Relaxed structures: Fe2Ir

Films of Fe2Ir with (001) faces were cut to different thicknesses. Each has the bulk's composition, and bare surfaces. Indices refer to the conventional cell of the ordered crystal (C2/m). On the cubic axes of the simpler crystal in which Fe and Ir aren't told apart, (001) is of the type {310}. The in-plane lattice was held at the bulk's, and all atoms relaxed.

Fe2Ir (C2/m), spin-polarized, relaxed in r2SCAN+rVV10:
{"group": "C2/m", "cell": {"a": 9.32, "b": 2.875, "c": 6.025, "beta": 108.89}, "sites": [["Fe", "4i", 0.0046, 0, 0.2378], ["Fe", "4i", 0.1652, 0.5, 0.0765], ["Ir", "4i", 0.161, 0.5, 0.5919]]}

The (001) surface of Fe2Ir (C2/m), 5.8 Å film, spin-polarized, relaxed in r2SCAN:
6
Lattice="2.8875 0 0 -1.4438 4.6791 0 0 0 17.6331" pbc="T T F"
Ir 0 4.58 6.64
Fe 0 1.906 7.325
Fe 1.444 3.679 8.443
Fe 1.444 0.976 9.19
Fe 0 2.749 10.308
Ir 0 0.075 10.993

The (001) surface of Fe2Ir (C2/m), 5.8 Å film, spin-polarized, relaxed in PBEsol:
6
Lattice="2.7754 0 0 -1.3877 4.455 0 0 0 17.6331" pbc="T T F"
Ir 0 4.431 6.694
Fe 0 1.953 7.285
Fe 1.388 3.471 8.513
Fe 1.388 0.961 9.12
Fe 0 2.479 10.348
Ir 0 0.001 10.94

The (001) surface of Fe2Ir (C2/m), 5.8 Å film, spin-polarized, relaxed in r2SCAN+rVV10:
6
Lattice="2.875 0 0 -1.4375 4.6589 0 0 0 17.6331" pbc="T T F"
Ir 0 4.551 6.638
Fe 0 1.897 7.322
Fe 1.438 3.663 8.449
Fe 1.438 0.972 9.185
Fe 0 2.738 10.311
Ir 0 0.084 10.995

The (001) surface of Fe2Ir (C2/m), 11.7 Å film, spin-polarized, relaxed in r2SCAN:
12
Lattice="2.8875 0 0 -1.4438 4.6791 0 0 0 23.459" pbc="T T F"
Ir 1.444 0.121 6.65
Fe 0 2.071 7.406
Fe 1.444 3.888 8.446
Fe 1.444 1.123 9.28
Fe 0 2.921 10.25
Ir 0 0.156 11.169
Ir 1.444 2.148 12.29
Fe 0 4.061 13.209
Fe 0 1.18 14.179
Fe 1.444 3.094 15.013
Fe 1.444 0.232 16.053
Ir 0 2.182 16.809

The (001) surface of Fe2Ir (C2/m), 11.7 Å film, spin-polarized, relaxed in PBEsol:
12
Lattice="2.7754 0 0 -1.3877 4.455 0 0 0 23.459" pbc="T T F"
Ir 0 4.437 6.655
Fe 0 1.934 7.323
Fe 1.388 3.527 8.473
Fe 1.388 0.926 9.157
Fe 0 2.603 10.203
Ir 0 0.093 11.131
Ir 1.388 2.1 12.328
Fe 0 4.046 13.256
Fe 0 1.267 14.302
Fe 1.388 3.121 14.987
Fe 1.388 0.26 16.136
Ir 0 2.212 16.804

The (001) surface of Fe2Ir (C2/m), 11.7 Å film, spin-polarized, relaxed in r2SCAN+rVV10:
12
Lattice="2.875 0 0 -1.4375 4.6589 0 0 0 23.459" pbc="T T F"
Ir 1.438 0.105 6.656
Fe 0 2.059 7.408
Fe 1.438 3.864 8.456
Fe 1.438 1.111 9.28
Fe 0 2.9 10.25
Ir 0 0.151 11.172
Ir 1.438 2.143 12.287
Fe 0 4.053 13.209
Fe 0 1.183 14.179
Fe 1.438 3.089 15.003
Fe 1.438 0.235 16.051
Ir 0 2.188 16.803

The (001) surface of Fe2Ir (C2/m), 17.5 Å film, spin-polarized, relaxed in r2SCAN:
18
Lattice="2.8875 0 0 -1.4438 4.6791 0 0 0 29.2849" pbc="T T F"
Ir 1.444 0.323 6.71
Fe 0 2.271 7.467
Fe 1.444 4.087 8.502
Fe 1.444 1.312 9.343
Fe 0 3.112 10.295
Ir 0 0.333 11.236
Ir 1.444 2.339 12.323
Fe 0 4.232 13.268
Fe 0 1.368 14.208
Fe 1.444 3.263 15.077
Fe 1.444 0.399 16.017
Ir 0 2.292 16.962
Ir 1.444 4.298 18.048
Fe 1.444 1.519 18.99
Fe 0 3.319 19.942
Fe 0 0.545 20.783
Fe 1.444 2.36 21.818
Ir 0 4.308 22.575

The (001) surface of Fe2Ir (C2/m), 17.5 Å film, spin-polarized, relaxed in PBEsol:
18
Lattice="2.7754 0 0 -1.3877 4.455 0 0 0 29.2849" pbc="T T F"
Ir 0 4.43 6.653
Fe 0 1.925 7.333
Fe 1.388 3.531 8.471
Fe 1.388 0.927 9.162
Fe 0 2.603 10.205
Ir 0 0.092 11.134
Ir 1.388 2.105 12.332
Fe 0 4.055 13.264
Fe 0 1.294 14.296
Fe 1.388 3.115 14.989
Fe 1.388 0.354 16.021
Ir 0 2.305 16.953
Ir 1.388 4.317 18.151
Fe 1.388 1.806 19.08
Fe 0 3.483 20.123
Fe 0 0.878 20.814
Fe 1.388 2.484 21.952
Ir 0 4.434 22.632

The (001) surface of Fe2Ir (C2/m), 17.5 Å film, spin-polarized, relaxed in r2SCAN+rVV10:
18
Lattice="2.875 0 0 -1.4375 4.6589 0 0 0 29.2849" pbc="T T F"
Ir 1.438 0.3 6.719
Fe 0 2.248 7.474
Fe 1.438 4.053 8.516
Fe 1.438 1.293 9.347
Fe 0 3.083 10.3
Ir 0 0.32 11.244
Ir 1.438 2.325 12.326
Fe 0 4.215 13.274
Fe 0 1.362 14.212
Fe 1.438 3.249 15.073
Fe 1.438 0.396 16.011
Ir 0 2.286 16.959
Ir 1.438 4.291 18.041
Fe 1.438 1.528 18.985
Fe 0 3.318 19.938
Fe 0 0.558 20.768
Fe 1.438 2.363 21.811
Ir 0 4.311 22.566
